Relaxed structures: In2Ga3PSb4

One point defect at a time was put into In2Ga3PSb4: Ga vacancy (next to 3 P and 1 Sb); In vacancy (site 1 of 2); Sb vacancy (next to 3 Ga and 1 In). The perfect cell has 30 atoms. Its lattice was held, and the atoms relaxed.

In2Ga3PSb4 (Cm), relaxed in r2SCAN:
{"group": "Cm", "cell": {"a": 7.562, "b": 4.366, "c": 18.092, "beta": 98.01}, "sites": [["Ga", "2a", 0.0043, 0, 0.0123], ["Ga", "2a", 0.1049, 0.5, 0.8152], ["Ga", "2a", 0.3925, 0, 0.1787], ["In", "2a", 0.2014, 0, 0.6048], ["In", "2a", 0.2955, 0.5, 0.385], ["P", "2a", 0.349, 0, 0.0469], ["Sb", "2a", 0.0556, 0.5, 0.6673], ["Sb", "2a", 0.1501, 0, 0.4482], ["Sb", "2a", 0.2423, 0.5, 0.2281], ["Sb", "2a", 0.4544, 0.5, 0.8635]]}

In2Ga3PSb4 (Cm), relaxed in PBEsol:
{"group": "Cm", "cell": {"a": 7.528, "b": 4.346, "c": 18.007, "beta": 98.01}, "sites": [["Ga", "2a", 0.0044, 0, 0.0128], ["Ga", "2a", 0.1052, 0.5, 0.8163], ["Ga", "2a", 0.3923, 0, 0.1784], ["In", "2a", 0.2013, 0, 0.6046], ["In", "2a", 0.2955, 0.5, 0.3841], ["P", "2a", 0.3488, 0, 0.0463], ["Sb", "2a", 0.0558, 0.5, 0.668], ["Sb", "2a", 0.1503, 0, 0.4483], ["Sb", "2a", 0.2419, 0.5, 0.2275], ["Sb", "2a", 0.4544, 0.5, 0.8637]]}

A neutral Ga vacancy (next to 3 P and 1 Sb) in In2Ga3PSb4 (Cm), 30-atom cell, relaxed in r2SCAN:
29
Lattice="0 -7.5625 0 -6.5493 3.7812 0 2.1831 -1.2604 -17.9154" pbc="T T T"
Ga 0.013 -5.037 -17.655
Ga -2.181 -1.274 -17.655
P -0.242 -2.658 -17.185
P -4.369 -2.243 -17.185
P -1.877 1.084 -17.147
Ga -4.362 -2.539 -14.888
Ga 0.018 -2.515 -14.888
Ga -2.186 1.262 -14.866
Sb -2.179 -3.781 -13.921
Sb -4.364 -0.004 -13.921
Sb 0.019 -0.011 -13.898
In -2.193 -3.786 -11.09
In -4.367 0.011 -11.09
In 0.012 -0.007 -11.065
Sb -0.002 -5.032 -9.897
Sb -2.193 -1.263 -9.897
Sb -4.359 2.517 -9.867
In -0.008 -5.018 -7.055
In -2.208 -1.266 -7.055
In -4.358 2.516 -7.034
Sb -4.4 -2.526 -5.877
Sb -0.012 -2.489 -5.877
Sb -2.163 1.249 -5.876
Ga -4.461 -2.56 -3.179
Ga -0.013 -2.419 -3.179
Ga -2.106 1.216 -3.179
Sb -2.197 -3.776 -2.445
Sb -4.378 0.009 -2.445
Sb -0.012 0.007 -2.026

A neutral Ga vacancy (next to 3 P and 1 Sb) in In2Ga3PSb4 (Cm), 30-atom cell, relaxed in PBEsol:
29
Lattice="0 -7.5281 0 -6.5195 3.764 0 2.1732 -1.2547 -17.8315" pbc="T T T"
Ga 0.003 -5.017 -17.576
Ga -2.174 -1.258 -17.576
P -0.208 -2.627 -17.169
P -4.349 -2.271 -17.169
P -1.945 1.123 -17.159
Ga -4.344 -2.531 -14.858
Ga 0.02 -2.5 -14.858
Ga -2.174 1.255 -14.852
Sb -2.164 -3.764 -13.893
Sb -4.342 -0.008 -13.893
Sb 0.009 -0.005 -13.862
In -2.183 -3.771 -11.069
In -4.345 0.012 -11.069
In 0.014 -0.008 -11.034
Sb 0.002 -5.006 -9.848
Sb -2.183 -1.263 -9.848
Sb -4.332 2.501 -9.817
In -0.007 -4.989 -7.004
In -2.202 -1.263 -7.004
In -4.329 2.499 -6.982
Sb -4.386 -2.519 -5.811
Sb -0.011 -2.471 -5.811
Sb -2.142 1.237 -5.807
Ga -4.483 -2.577 -3.109
Ga -0.009 -2.357 -3.109
Ga -2.047 1.182 -3.104
Sb -2.182 -3.761 -2.448
Sb -4.353 0.006 -2.448
Sb -0.002 0.001 -1.794

A neutral In vacancy (site 1 of 2) in In2Ga3PSb4 (Cm), 30-atom cell, spin-polarized, relaxed in r2SCAN:
29
Lattice="0 -7.5625 0 -6.5493 3.7812 0 2.1831 -1.2604 -17.9154" pbc="T T T"
Ga 0.008 -5.041 -17.658
Ga -2.184 -1.26 -17.674
Ga -4.363 2.514 -17.658
P -4.362 -2.514 -17.038
P 0.009 -2.526 -17.04
P -2.187 1.254 -17.038
Ga 0.066 -2.559 -14.654
Ga -4.356 -2.458 -14.651
Ga -2.233 1.22 -14.651
Sb -2.174 -3.786 -13.74
Sb 0.009 -0.005 -13.74
Sb -4.36 -0.003 -13.542
In -2.179 -3.783 -10.833
In 0.004 -0.003 -10.833
Sb 0.462 -4.782 -10.038
Sb -2.641 -0.996 -10.045
Sb -4.36 1.991 -10.038
In 0.008 -5.025 -7.239
In -2.213 -1.243 -7.242
In -4.376 2.506 -7.239
Sb -2.179 -6.288 -6.013
Sb -4.376 -2.531 -6.013
Sb -0.027 -2.505 -6.014
Ga -2.175 -6.294 -3.348
Ga -4.37 -2.532 -3.348
Ga -0.016 -2.512 -3.346
Sb -4.369 0.002 -2.474
Sb -0.004 -7.559 -2.442
Sb -2.188 -3.78 -2.442

A neutral In vacancy (site 1 of 2) in In2Ga3PSb4 (Cm), 30-atom cell, spin-polarized, relaxed in PBEsol:
29
Lattice="0 -7.5281 0 -6.5195 3.764 0 2.1732 -1.2547 -17.8315" pbc="T T T"
Ga 0.007 -5.019 -17.558
Ga -2.175 -1.254 -17.578
Ga -4.343 2.503 -17.558
P -4.342 -2.5 -16.946
P 0.011 -2.516 -16.949
P -2.179 1.247 -16.946
Ga 0.075 -2.553 -14.563
Ga -4.337 -2.432 -14.559
Ga -2.236 1.208 -14.559
Sb -2.165 -3.769 -13.663
Sb 0.009 -0.005 -13.663
Sb -4.343 -0.002 -13.397
In -2.166 -3.768 -10.765
In 0.007 -0.005 -10.765
Sb 0.502 -4.741 -10.031
Sb -2.664 -0.971 -10.036
Sb -4.336 1.935 -10.031
In 0.011 -5 -7.241
In -2.207 -1.235 -7.241
In -4.357 2.49 -7.241
Sb -2.167 -6.257 -6.003
Sb -4.357 -2.523 -6.003
Sb -0.03 -2.492 -6.003
Ga -2.165 -6.263 -3.341
Ga -4.351 -2.522 -3.341
Ga -0.019 -2.499 -3.336
Sb -4.349 0.002 -2.464
Sb -0.005 -7.523 -2.425
Sb -2.18 -3.762 -2.425

A neutral Sb vacancy (next to 3 Ga and 1 In) in In2Ga3PSb4 (Cm), 30-atom cell, spin-polarized, relaxed in r2SCAN:
29
Lattice="0 -7.5625 0 -6.5493 3.7812 0 2.1831 -1.2604 -17.9154" pbc="T T T"
Ga -0.001 -5.029 -17.555
Ga -2.187 -1.258 -17.578
Ga -4.378 2.516 -17.555
P -4.366 -2.512 -16.918
P -0.016 -2.512 -16.911
P -2.19 1.256 -16.918
Ga -2.087 -6.287 -14.534
Ga -4.331 -2.611 -14.534
Ga -0.03 -2.504 -14.517
In -4.356 -0.006 -13.887
Sb 0.025 -7.57 -13.581
Sb -2.164 -3.799 -13.581
In 0.001 -7.561 -10.691
In -2.184 -3.783 -10.691
Sb 0.447 -4.782 -9.931
Sb -2.636 -0.999 -9.946
Sb -4.367 2.004 -9.931
In 0.018 -5.019 -7.134
In -2.225 -1.236 -7.143
In -4.377 2.494 -7.134
Sb -2.171 -6.285 -5.914
Sb -4.375 -2.54 -5.914
Sb -0.037 -2.5 -5.919
Ga -0.021 -2.508 -3.252
Ga -2.178 -6.293 -3.246
Ga -4.372 -2.53 -3.246
Sb -4.376 0.006 -2.377
Sb -0.004 -7.559 -2.338
Sb -2.188 -3.779 -2.338

A neutral Sb vacancy (next to 3 Ga and 1 In) in In2Ga3PSb4 (Cm), 30-atom cell, spin-polarized, relaxed in PBEsol:
29
Lattice="0 -7.5281 0 -6.5195 3.764 0 2.1732 -1.2547 -17.8315" pbc="T T T"
Ga 0.006 -5.017 -17.461
Ga -2.177 -1.252 -17.483
Ga -4.345 2.503 -17.461
P -4.341 -2.504 -16.83
P 0.001 -2.51 -16.831
P -2.175 1.248 -16.83
Ga -2.097 -6.248 -14.446
Ga -4.33 -2.588 -14.446
Ga -0.053 -2.479 -14.449
In -4.336 -0.006 -13.742
Sb 0.013 -7.533 -13.49
Sb -2.162 -3.773 -13.49
In -2.17 -3.767 -10.611
In 0.004 -0.002 -10.611
Sb 0.485 -4.745 -9.918
Sb -2.661 -0.973 -9.937
Sb -4.341 1.952 -9.918
In 0.021 -4.993 -7.132
In -2.223 -1.226 -7.144
In -4.358 2.478 -7.132
Sb -2.16 -6.254 -5.905
Sb -4.357 -2.531 -5.905
Sb -0.042 -2.485 -5.912
Ga -2.162 -6.266 -3.241
Ga -4.347 -2.523 -3.241
Ga -0.019 -2.498 -3.248
Sb -4.352 0.003 -2.369
Sb 0.001 -7.527 -2.326
Sb -2.174 -3.766 -2.326
